Computed properties of Ti2TaVGe2 (P-4m2)

Ti2TaVGe2 was built from TiVGe (P4/nmm) by replacing 50% of the V by Zr in an ordered pattern, then replacing Zr by Ta.

How was it computed?
We optimised the atoms and lattice with plane-wave r2SCAN in our DFT code, keeping the symmetry. We then ran RPA@r2SCAN (VASP) on the result. For comparison we relaxed it with the hybrid HSE06 (our DFT code) and PBEsol (our DFT code).

Computing times, on virtual CPUs of a shared Intel Xeon server
Method | k-points | One run
r2SCAN (our DFT code) | 9×9×5 | 64 s on 1 CPU
r2SCAN (VASP) | 9×9×5 | not given
PBEsol (our DFT code) | 9×9×5 | 51 s on 1 CPU
TPSS (VASP) | 9×9×5 | not given
HSE06 (our DFT code) | 7×7×4 | 1.8 min on 2 CPUs
RPA@r2SCAN (VASP) | n/a | not given
One run is the wall time to compute the 6-atom cell from scratch, at fixed geometry with those k-points, plus any analysis of its bands, orbitals and charges, which differs between methods. The RPA's time for a cell covers about twenty starts of its program, on the primitive cell and several k-meshes, which count as one run.

The RPA's numerical error is about 5 meV per atom in a crystal with a clear gap and 15 in one without, or at times three times that, so it doesn't resolve smaller differences. HSE06 tends to make a metal's bands too wide and its moments too large, so a GGA is often nearer to measurement. The density of states is a broadened average over interpolated bands, and can be 20% or more from the value at the Fermi level itself.

Where are the atoms?
{"space_group": "P-4m2 (No. 115)", "abc_angstrom": [3.661, 3.661, 7.142], "angles": [90, 90, 90], "sites": [["Ti", "2g", 0, 0.5, 0.3606], ["Ta", "1a", 0, 0, 0], ["V", "1b", 0.5, 0.5, 0], ["Ge", "2g", 0.5, 0, 0.2729]]}

What does the calculation predict?
Property | Method and value
Formation energy (eV/atom) | r2SCAN gives −0.573, HSE06 gives −0.611, PBEsol gives −0.570, RPA@r2SCAN gives −0.540
Volume per atom (Å³) | r2SCAN gives 15.95, HSE06 gives 15.83, PBEsol gives 15.63
Density of states at E_F (states/eV per atom) | r2SCAN gives 0.55, HSE06 gives 0.46, PBEsol gives 0.55
Highest phonon at Γ (cm⁻¹) | r2SCAN gives 317, HSE06 gives 328, PBEsol gives 319

It has no band gap in r2SCAN, and the states at the Fermi level are mainly Ti d and V d. It has none in HSE06 either.

What is known of its stability?
At 0 K, r2SCAN finds no imaginary vibration at the zone centre, though PBEsol finds it unstable against strain.